Relaxed structures: ZnS

In ZnS, one S atom in 24 (site 4 of 4) was replaced by Cl or Se. All runs used one cell of 48 atoms, in which the atoms and the lattice relaxed.

Cl substituting for S (site 4 of 4) in ZnS (P63mc), 1 in 24, relaxed in PBE (VASP):
{"group": "P31m", "cell": {"a": 6.702, "c": 25.34}, "sites": [["Cl", "1a", 0, 0, 0.657], ["S", "1a", 0, 0, 0.032], ["S", "1a", 0, 0, 0.2801], ["S", "2b", "1/3", "2/3", 0.0319], ["S", "2b", "1/3", "2/3", 0.2801], ["S", "2b", "1/3", "2/3", 0.6574], ["S", "3c", 0, 0.3324, 0.9079], ["S", "3c", 0, 0.3333, 0.4043], ["S", "3c", 0, 0.6639, 0.7834], ["S", "3c", 0, 0.6666, 0.1559], ["S", "3c", 0, 0.6681, 0.529], ["Zn", "1a", 0, 0, 0.1253], ["Zn", "1a", 0, 0, 0.3731], ["Zn", "1a", 0, 0, 0.7608], ["Zn", "2b", "1/3", "2/3", 0.1252], ["Zn", "2b", "1/3", "2/3", 0.3731], ["Zn", "2b", "1/3", "2/3", 0.7521], ["Zn", "3c", 0, 0.3332, 0.0017], ["Zn", "3c", 0, 0.3353, 0.4969], ["Zn", "3c", 0, 0.6398, 0.6206], ["Zn", "3c", 0, 0.665, 0.878], ["Zn", "3c", 0, 0.6667, 0.2491]]}

Se substituting for S (site 4 of 4) in ZnS (P63mc), 1 in 24, relaxed in PBE (VASP):
{"group": "P31m", "cell": {"a": 6.681, "c": 25.227}, "sites": [["S", "1a", 0, 0, 0.7193], ["S", "1a", 0, 0, 0.9683], ["S", "2b", "1/3", "2/3", 0.3436], ["S", "2b", "1/3", "2/3", 0.7191], ["S", "2b", "1/3", "2/3", 0.9684], ["S", "3c", 0, 0.3325, 0.0928], ["S", "3c", 0, 0.3329, 0.5947], ["S", "3c", 0, 0.6646, 0.2173], ["S", "3c", 0, 0.6652, 0.4701], ["S", "3c", 0, 0.6666, 0.8439], ["Se", "1a", 0, 0, 0.3438], ["Zn", "1a", 0, 0, 0.2462], ["Zn", "1a", 0, 0, 0.6259], ["Zn", "1a", 0, 0, 0.8748], ["Zn", "2b", "1/3", "2/3", 0.2495], ["Zn", "2b", "1/3", "2/3", 0.6256], ["Zn", "2b", "1/3", "2/3", 0.875], ["Zn", "3c", 0, 0.3326, 0.5012], ["Zn", "3c", 0, 0.3331, 0.9993], ["Zn", "3c", 0, 0.6552, 0.3768], ["Zn", "3c", 0, 0.6653, 0.1238], ["Zn", "3c", 0, 0.6665, 0.7503]]}
